Cs3KSc2In2O8 (C2/m)

Cs3KSc2In2O8 was modelled from K2ScInO4 (P2/m) by replacing 75% of the K by Cs in an ordered pattern.

How was it computed?
Structure relaxed by HSE06 in the program VASP. Relaxed separately: r2SCAN (VASP), the machine-learned potential SevenNet-l3i5 and PBEsol (VASP).

Computing times, on virtual CPUs of a shared AMD EPYC server
Method | k-points | One run
HSE06 (VASP) | 2×2×2 | 7.7 min on 16 CPUs
PBEsol (VASP) | 5×5×4 | 3.7 min on 4 CPUs
r2SCAN (VASP) | 5×5×4 | 4.1 min on 8 CPUs
SevenNet-l3i5 | n/a | under 1 s on 1 CPU
One run is the wall time to compute the 16-atom cell from scratch, at fixed geometry with those k-points, plus any analysis of its bands, orbitals and charges, which differs between methods. Semilocal runs correct the energies, forces and stresses of HSE06 (VASP) for a coarse k-mesh, and a single run's time leaves them out.

The HSE06 k-mesh is coarse, which can put its gap about 0.1 eV off.

What does the calculation predict?
Property | HSE06 | r2SCAN | SevenNet-l3i5 | PBEsol
Band gap (eV) | 3.91 | 2.97 | n/a | 2.45
Formation energy (eV/atom) | −2.076 | −2.260 | −2.001 | −2.105
Volume per atom (Å³) | 16.06 | 16.18 | 16.52 | 15.84
Bulk modulus (GPa) | n/a | n/a | 84 | n/a
Harmonic-mean electron mass (m_e) | n/a | 0.507 | n/a | 0.463
Harmonic-mean hole mass (m_e) | n/a | n/a | n/a | 0.89

In HSE06 the valence edge is mainly O p.

What is known of its stability?
At 0 K, SevenNet-l3i5 finds it unstable, with imaginary vibration at the zone centre (down to 62i cm⁻¹). Its HSE06 energy of mixing from K2ScInO4 and Cs2ScInO4 in the P2/m structure is +15 meV/atom.

Where are the atoms?
Monoclinic, C2/m (No. 12), with a = 11.622 Å, b = 6.680 Å, c = 7.649 Å, β = 120.1°
O 8j (0.0245, 0.251, 0.336), 4i (0.2197, 0, 0.665), 4i (0.2829, 0, 0.340)
Cs 4e (1/4, 1/4, 0), 2a (0, 0, 0)
K 2b (0, 1/2, 0)
Sc 2c (0, 0, 1/2), 2d (0, 1/2, 1/2)
In 4f (1/4, 1/4, 1/2)